Orthorhombic NbMoGe2Si2 from first principles

This crystal was built from TiMoGe2Si2 (F222; itself made from TiGe2 by substitution) by replacing Ti by Nb.

The geometry is from r2SCAN (VASP, 500 eV cutoff) under symmetry constraints. Values from the machine-learned potential PET-OMat-S follow a separate relaxation.

Computing times, on virtual CPUs of a shared server
Method | k-points | One run
r2SCAN (VASP) | 10×10×10 | not given
r2SCAN (GPAW) | 10×10×10 | 6.6 min on 8 CPUs
MS2 (GPAW) | 10×10×10 | 6.4 min on 8 CPUs
PET-OMat-S | n/a | under 1 s on 1 CPU
One run is the wall time to compute the 6-atom cell from scratch, at fixed geometry with those k-points, plus any analysis of its bands, orbitals and charges, which differs between methods.

The density of states is a broadened average over interpolated bands, and can be 20% or more from the value at the Fermi level itself.

Formation energy (eV/atom): r2SCAN gives −0.252, PET-OMat-S gives −0.320
Volume per atom (Å³): r2SCAN gives 14.92, PET-OMat-S gives 15.10
Bulk modulus (GPa): PET-OMat-S gives 169
Density of states at E_F (states/eV per atom): r2SCAN gives 0.42

It has no band gap in r2SCAN, and the states at the Fermi level are mainly Mo d and Nb d.

At 0 K, PET-OMat-S finds no imaginary vibration in a supercell of 48 atoms.

data_NbMoGe2Si2
_symmetry_space_group_name_H-M 'F222'
_symmetry_Int_Tables_number 22
_cell_length_a 4.786
_cell_length_b 8.629
_cell_length_c 8.673
_cell_angle_alpha 90
_cell_angle_beta 90
_cell_angle_gamma 90
loop_
_atom_site_label
_atom_site_fract_x
_atom_site_fract_y
_atom_site_fract_z
Si1 0 0.1563 0
Nb1 0 0 0.5
Ge1 0.25 0.0938 0.25
Mo1 0.25 0.25 0.75